Relaxed structures: TaNi3

Films of TaNi3 with (0001) faces were cut to different thicknesses. Each has the bulk's composition, and bare surfaces. The in-plane lattice was held at the bulk's, and all atoms relaxed.

TaNi3 (R-3m), relaxed in r2SCAN:
{"group": "R-3m", "cell": {"a": 5.087, "c": 19.315}, "sites": [["Ni", "9e", 0, 0.5, 0], ["Ni", "18h", 0.0084, 0.5042, 0.2249], ["Ta", "3a", 0, 0, 0], ["Ta", "6c", 0, 0, 0.2176]]}

TaNi3 (R-3m), relaxed in PBEsol:
{"group": "R-3m", "cell": {"a": 5.073, "c": 19.248}, "sites": [["Ni", "9e", 0, 0.5, 0], ["Ni", "18h", 0.0082, 0.5041, 0.2247], ["Ta", "3a", 0, 0, 0], ["Ta", "6c", 0, 0, 0.2179]]}

TaNi3 (R-3m), relaxed in r2SCAN+rVV10:
{"group": "R-3m", "cell": {"a": 5.073, "c": 19.236}, "sites": [["Ni", "9e", 0, 0.5, 0], ["Ni", "18h", 0.0088, 0.5044, 0.2248], ["Ta", "3a", 0, 0, 0], ["Ta", "6c", 0, 0, 0.2177]]}

The (0001) surface of TaNi3 (R-3m), 6.4 Å film, relaxed in r2SCAN:
12
Lattice="5.0868 0 0 -2.5434 4.4053 0 0 0 17.447" pbc="T T F"
Ta 0 0 6.613
Ni 2.543 0.01 6.665
Ni 1.281 2.197 6.665
Ni 3.806 2.197 6.665
Ni 1.272 0.734 8.724
Ni 3.815 0.734 8.724
Ta 0 2.937 8.724
Ni 2.543 2.937 8.724
Ni 0 1.458 10.782
Ta 2.543 1.468 10.834
Ni -1.281 3.676 10.782
Ni 1.281 3.676 10.782

The (0001) surface of TaNi3 (R-3m), 6.4 Å film, relaxed in PBEsol:
12
Lattice="5.0733 0 0 -2.5367 4.3936 0 0 0 17.447" pbc="T T F"
Ta 0 0 6.621
Ni 2.537 0.01 6.668
Ni 1.277 2.192 6.668
Ni 3.796 2.192 6.668
Ni 1.268 0.732 8.724
Ni 3.805 0.732 8.724
Ta 0 2.929 8.724
Ni 2.537 2.929 8.724
Ni 0 1.455 10.779
Ta 2.537 1.465 10.826
Ni -1.277 3.666 10.779
Ni 1.277 3.666 10.779

The (0001) surface of TaNi3 (R-3m), 6.4 Å film, relaxed in r2SCAN+rVV10:
12
Lattice="5.0728 0 0 -2.5364 4.3932 0 0 0 17.447" pbc="T T F"
Ta 0 0 6.614
Ni 2.536 0.011 6.669
Ni 1.278 2.191 6.669
Ni 3.795 2.191 6.669
Ni 1.268 0.732 8.724
Ni 3.805 0.732 8.724
Ta 0 2.929 8.724
Ni 2.536 2.929 8.724
Ni 0 1.453 10.778
Ta 2.536 1.464 10.834
Ni -1.278 3.666 10.778
Ni 1.278 3.666 10.778

The (0001) surface of TaNi3 (R-3m), 12.8 Å film, relaxed in r2SCAN:
24
Lattice="5.0868 0 0 -2.5434 4.4053 0 0 0 23.8628" pbc="T T F"
Ta 0 0 6.627
Ni 2.543 0.019 6.636
Ni 1.288 2.193 6.636
Ni 3.799 2.193 6.636
Ta 0 2.937 8.64
Ni 1.278 0.738 8.724
Ni 3.809 0.738 8.724
Ni 2.543 2.93 8.724
Ni 0 1.435 10.799
Ni -1.301 3.688 10.799
Ni 1.301 3.688 10.799
Ta 2.543 1.468 10.97
Ta 0 2.937 12.893
Ni 1.242 0.717 13.063
Ni 3.844 0.717 13.063
Ni 2.543 2.971 13.063
Ni 0 1.476 15.139
Ni -1.265 3.667 15.139
Ni 1.265 3.667 15.139
Ta 2.543 1.468 15.222
Ta 0 0 17.236
Ni -1.255 2.212 17.227
Ni 1.255 2.212 17.227
Ni 0 4.386 17.227

The (0001) surface of TaNi3 (R-3m), 12.8 Å film, relaxed in PBEsol:
24
Lattice="5.0733 0 0 -2.5367 4.3936 0 0 0 23.8628" pbc="T T F"
Ta 0 0 6.642
Ni 2.537 0.019 6.652
Ni 1.284 2.188 6.652
Ni 3.789 2.188 6.652
Ni 1.274 0.735 8.736
Ni 3.8 0.735 8.736
Ta 0 2.929 8.654
Ni 2.537 2.923 8.736
Ni 0 1.432 10.81
Ni -1.296 3.678 10.81
Ni 1.296 3.678 10.81
Ta 2.537 1.465 10.963
Ta 0 2.929 12.9
Ni 1.24 0.716 13.052
Ni 3.833 0.716 13.052
Ni 2.537 2.961 13.052
Ni 0 1.471 15.127
Ni -1.263 3.658 15.127
Ni 1.263 3.658 15.127
Ta 2.537 1.465 15.209
Ta 0 0 17.221
Ni -1.252 2.206 17.21
Ni 1.252 2.206 17.21
Ni 0 4.375 17.21

The (0001) surface of TaNi3 (R-3m), 12.8 Å film, relaxed in r2SCAN+rVV10:
24
Lattice="5.0728 0 0 -2.5364 4.3932 0 0 0 23.8628" pbc="T T F"
Ta 0 0 6.636
Ni 2.536 0.019 6.654
Ni 1.285 2.187 6.654
Ni 3.788 2.187 6.654
Ni 1.274 0.735 8.736
Ni 3.799 0.735 8.736
Ta 0 2.929 8.658
Ni 2.536 2.923 8.736
Ni 0 1.429 10.807
Ni -1.299 3.679 10.807
Ni 1.299 3.679 10.807
Ta 2.536 1.464 10.968
Ta 0 2.929 12.895
Ni 1.238 0.715 13.055
Ni 3.835 0.715 13.055
Ni 2.536 2.964 13.055
Ni 0 1.471 15.127
Ni -1.263 3.658 15.127
Ni 1.263 3.658 15.127
Ta 2.536 1.464 15.205
Ta 0 0 17.227
Ni -1.251 2.206 17.208
Ni 1.251 2.206 17.208
Ni 0 4.374 17.208

The (0001) surface of TaNi3 (R-3m), 19.2 Å film, relaxed in r2SCAN:
36
Lattice="5.0868 0 0 -2.5434 4.4053 0 0 0 30.2787" pbc="T T F"
Ta 0 0 6.613
Ni 2.543 0.02 6.623
Ni 1.289 2.193 6.623
Ni 3.798 2.193 6.623
Ta 0 2.937 8.628
Ni 1.278 0.738 8.713
Ni 3.809 0.738 8.713
Ni 2.543 2.93 8.713
Ni 0 1.437 10.79
Ni -1.299 3.687 10.79
Ni 1.299 3.687 10.79
Ta 2.543 1.468 10.95
Ta 0 2.937 12.898
Ni 1.238 0.715 13.047
Ni 3.849 0.715 13.047
Ni 2.543 2.975 13.047
Ni 0 1.468 15.139
Ta 2.543 1.468 15.139
Ni -1.272 3.671 15.139
Ni 1.272 3.671 15.139
Ni -1.238 2.222 17.232
Ni 1.238 2.222 17.232
Ni 0 4.367 17.232
Ta 0 0 17.381
Ta 2.543 1.468 19.329
Ni 0 1.5 19.489
Ni -1.244 3.655 19.489
Ni 1.244 3.655 19.489
Ni 2.543 0.007 21.566
Ni 1.278 2.199 21.566
Ni 3.809 2.199 21.566
Ta 0 0 21.651
Ni 1.289 0.744 23.656
Ni 3.798 0.744 23.656
Ta 0 2.937 23.665
Ni 2.543 2.917 23.656

The (0001) surface of TaNi3 (R-3m), 19.2 Å film, relaxed in PBEsol:
36
Lattice="5.0733 0 0 -2.5367 4.3936 0 0 0 30.2787" pbc="T T F"
Ta 0 0 6.639
Ni 2.537 0.02 6.65
Ni 1.285 2.187 6.65
Ni 3.788 2.187 6.65
Ni 1.273 0.735 8.736
Ni 3.8 0.735 8.736
Ta 0 2.929 8.651
Ni 2.537 2.923 8.736
Ni 0 1.434 10.812
Ni -1.295 3.677 10.812
Ni 1.295 3.677 10.812
Ta 2.537 1.465 10.955
Ta 0 2.929 12.912
Ni 1.236 0.714 13.05
Ni 3.837 0.714 13.05
Ni 2.537 2.966 13.05
Ni 0 1.465 15.139
Ta 2.537 1.465 15.139
Ni -1.268 3.661 15.139
Ni 1.268 3.661 15.139
Ni -1.236 2.215 17.228
Ni 1.236 2.215 17.228
Ni 0 4.357 17.228
Ta 0 0 17.367
Ta 2.537 1.465 19.323
Ni 0 1.495 19.467
Ni -1.242 3.646 19.467
Ni 1.242 3.646 19.467
Ni 2.537 0.006 21.542
Ni 1.273 2.194 21.542
Ni 3.8 2.194 21.542
Ta 0 0 21.627
Ni 1.285 0.742 23.628
Ni 3.788 0.742 23.628
Ta 0 2.929 23.639
Ni 2.537 2.909 23.628

The (0001) surface of TaNi3 (R-3m), 19.2 Å film, relaxed in r2SCAN+rVV10:
36
Lattice="5.0728 0 0 -2.5364 4.3932 0 0 0 30.2787" pbc="T T F"
Ta 0 0 6.635
Ni 2.536 0.02 6.655
Ni 1.286 2.187 6.655
Ni 3.787 2.187 6.655
Ni 1.273 0.735 8.738
Ni 3.8 0.735 8.738
Ta 0 2.929 8.659
Ni 2.536 2.923 8.738
Ni 0 1.431 10.811
Ni -1.297 3.678 10.811
Ni 1.297 3.678 10.811
Ta 2.536 1.464 10.962
Ta 0 2.929 12.909
Ni 1.234 0.712 13.053
Ni 3.839 0.712 13.053
Ni 2.536 2.969 13.053
Ni 0 1.464 15.139
Ta 2.536 1.464 15.139
Ni -1.268 3.661 15.139
Ni 1.268 3.661 15.139
Ni -1.234 2.217 17.225
Ni 1.234 2.217 17.225
Ni 0 4.353 17.225
Ta 0 0 17.369
Ta 2.536 1.464 19.317
Ni 0 1.498 19.468
Ni -1.239 3.644 19.468
Ni 1.239 3.644 19.468
Ni 2.536 0.006 21.541
Ni 1.273 2.194 21.541
Ni 3.8 2.194 21.541
Ta 0 0 21.62
Ni 1.286 0.742 23.624
Ni 3.787 0.742 23.624
Ta 0 2.929 23.644
Ni 2.536 2.909 23.624
